Relaxed structures: Ti5C2N3

Biaxial strain was applied to Ti5C2N3 in the (001) plane. Positive strain is tensile. Indices refer to the conventional cell of the ordered crystal (C2/m). On the cubic axes of the simpler crystal in which C and N aren't told apart, (001) is of the type {210}. The atoms and the rest of the lattice relaxed, so that the only stress is the imposed one.

Ti5C2N3 (C2/m), relaxed in r2SCAN (VASP):
{"group": "C2/m", "cell": {"a": 9.567, "b": 4.267, "c": 6.761, "beta": 134.95}, "sites": [["C", "4i", 0.0996, 0.5, 0.2989], ["N", "2c", 0, 0, 0.5], ["N", "4i", 0.2019, 0, 0.1017], ["Ti", "2d", 0, 0.5, 0.5], ["Ti", "4i", 0.1011, 0, 0.3041], ["Ti", "4i", 0.1949, 0.5, 0.0949]]}

Ti5C2N3 (C2/m), relaxed in PBE (CP2K):
{"group": "C2/m", "cell": {"a": 9.576, "b": 4.272, "c": 6.766, "beta": 134.94}, "sites": [["C", "4i", 0.0997, 0.5, 0.299], ["N", "2c", 0, 0, 0.5], ["N", "4i", 0.2017, 0, 0.1017], ["Ti", "2d", 0, 0.5, 0.5], ["Ti", "4i", 0.1011, 0, 0.3038], ["Ti", "4i", 0.1951, 0.5, 0.0951]]}

Ti5C2N3 (C2/m), +0.5% biaxial strain in the (001) plane, relaxed in r2SCAN (VASP):
{"group": "C2/m", "cell": {"a": 9.547, "b": 4.289, "c": 6.769, "beta": 134.74}, "sites": [["C", "4i", 0.0996, 0.5, 0.9004], ["N", "2c", 0, 0, 0.5], ["N", "4i", 0.2019, 0, 0.3022], ["Ti", "2d", 0, 0.5, 0.5], ["Ti", "4i", 0.101, 0, 0.898], ["Ti", "4i", 0.1949, 0.5, 0.2947]]}

Ti5C2N3 (C2/m), +0.5% biaxial strain in the (001) plane, relaxed in PBEsol (GPAW):
{"group": "C2/m", "cell": {"a": 9.477, "b": 4.26, "c": 6.719, "beta": 134.74}, "sites": [["C", "4i", 0.0998, 0.5, 0.9004], ["N", "2c", 0, 0, 0.5], ["N", "4i", 0.2016, 0, 0.3016], ["Ti", "2d", 0, 0.5, 0.5], ["Ti", "4i", 0.1002, 0, 0.8982], ["Ti", "4i", 0.1967, 0.5, 0.2967]]}

Ti5C2N3 (C2/m), +0.5% biaxial strain in the (001) plane, relaxed in PBE (CP2K):
{"group": "C2/m", "cell": {"a": 9.556, "b": 4.293, "c": 6.774, "beta": 134.74}, "sites": [["C", "4i", 0.0997, 0.5, 0.9004], ["N", "2c", 0, 0, 0.5], ["N", "4i", 0.2018, 0, 0.3019], ["Ti", "2d", 0, 0.5, 0.5], ["Ti", "4i", 0.1009, 0, 0.8981], ["Ti", "4i", 0.1951, 0.5, 0.2949]]}

Ti5C2N3 (C2/m), +1% biaxial strain in the (001) plane, relaxed in r2SCAN (VASP):
{"group": "C2/m", "cell": {"a": 9.525, "b": 4.31, "c": 6.777, "beta": 134.53}, "sites": [["C", "4i", 0.0997, 0.5, 0.9004], ["N", "2c", 0, 0, 0.5], ["N", "4i", 0.2019, 0, 0.3023], ["Ti", "2d", 0, 0.5, 0.5], ["Ti", "4i", 0.1008, 0, 0.8979], ["Ti", "4i", 0.195, 0.5, 0.2945]]}

Ti5C2N3 (C2/m), +1% biaxial strain in the (001) plane, relaxed in PBEsol (GPAW):
{"group": "C2/m", "cell": {"a": 9.454, "b": 4.281, "c": 6.725, "beta": 134.51}, "sites": [["C", "4i", 0.0998, 0.5, 0.9004], ["N", "2c", 0, 0, 0.5], ["N", "4i", 0.2016, 0, 0.3017], ["Ti", "2d", 0, 0.5, 0.5], ["Ti", "4i", 0.1001, 0, 0.8981], ["Ti", "4i", 0.1968, 0.5, 0.2966]]}

Ti5C2N3 (C2/m), +1% biaxial strain in the (001) plane, relaxed in PBE (CP2K):
{"group": "C2/m", "cell": {"a": 9.533, "b": 4.314, "c": 6.782, "beta": 134.52}, "sites": [["C", "4i", 0.0997, 0.5, 0.9005], ["N", "2c", 0, 0, 0.5], ["N", "4i", 0.2018, 0, 0.3021], ["Ti", "2d", 0, 0.5, 0.5], ["Ti", "4i", 0.1008, 0, 0.8979], ["Ti", "4i", 0.1952, 0.5, 0.2947]]}

Ti5C2N3 (C2/m), +1.5% biaxial strain in the (001) plane, relaxed in r2SCAN (VASP):
{"group": "C2/m", "cell": {"a": 9.503, "b": 4.331, "c": 6.787, "beta": 134.33}, "sites": [["C", "4i", 0.0997, 0.5, 0.9004], ["N", "2c", 0, 0, 0.5], ["N", "4i", 0.202, 0, 0.3025], ["Ti", "2d", 0, 0.5, 0.5], ["Ti", "4i", 0.1007, 0, 0.8977], ["Ti", "4i", 0.1951, 0.5, 0.2944]]}

Ti5C2N3 (C2/m), +1.5% biaxial strain in the (001) plane, relaxed in PBEsol (GPAW):
{"group": "C2/m", "cell": {"a": 9.432, "b": 4.302, "c": 6.733, "beta": 134.28}, "sites": [["C", "4i", 0.0998, 0.5, 0.9004], ["N", "2c", 0, 0, 0.5], ["N", "4i", 0.2017, 0, 0.3019], ["Ti", "2d", 0, 0.5, 0.5], ["Ti", "4i", 0.1, 0, 0.898], ["Ti", "4i", 0.1968, 0.5, 0.2965]]}

Ti5C2N3 (C2/m), +1.5% biaxial strain in the (001) plane, relaxed in PBE (CP2K):
{"group": "C2/m", "cell": {"a": 9.511, "b": 4.336, "c": 6.792, "beta": 134.31}, "sites": [["C", "4i", 0.0998, 0.5, 0.9005], ["N", "2c", 0, 0, 0.5], ["N", "4i", 0.2019, 0, 0.3022], ["Ti", "2d", 0, 0.5, 0.5], ["Ti", "4i", 0.1006, 0, 0.8978], ["Ti", "4i", 0.1952, 0.5, 0.2945]]}

Ti5C2N3 (C2/m), +1.5% biaxial strain in the (001) plane, other dimensions held, relaxed in r2SCAN (VASP):
{"group": "C2/m", "cell": {"a": 9.57, "b": 4.331, "c": 6.811, "beta": 134.54}, "sites": [["C", "4i", 0.0996, 0.5, 0.9004], ["N", "2c", 0, 0, 0.5], ["N", "4i", 0.202, 0, 0.3025], ["Ti", "2d", 0, 0.5, 0.5], ["Ti", "4i", 0.1009, 0, 0.8976], ["Ti", "4i", 0.1946, 0.5, 0.2941]]}

Ti5C2N3 (C2/m), +1.5% biaxial strain in the (001) plane, other dimensions held, relaxed in PBEsol (GPAW):
{"group": "C2/m", "cell": {"a": 9.5, "b": 4.302, "c": 6.763, "beta": 134.55}, "sites": [["C", "4i", 0.0998, 0.5, 0.9004], ["N", "2c", 0, 0, 0.5], ["N", "4i", 0.2017, 0, 0.3018], ["Ti", "2d", 0, 0.5, 0.5], ["Ti", "4i", 0.1001, 0, 0.898], ["Ti", "4i", 0.1965, 0.5, 0.2962]]}

Ti5C2N3 (C2/m), +1.5% biaxial strain in the (001) plane, other dimensions held, relaxed in PBE (CP2K):
{"group": "C2/m", "cell": {"a": 9.579, "b": 4.336, "c": 6.817, "beta": 134.53}, "sites": [["C", "4i", 0.0997, 0.5, 0.9005], ["N", "2c", 0, 0, 0.5], ["N", "4i", 0.2019, 0, 0.3022], ["Ti", "2d", 0, 0.5, 0.5], ["Ti", "4i", 0.1008, 0, 0.8978], ["Ti", "4i", 0.1948, 0.5, 0.2943]]}
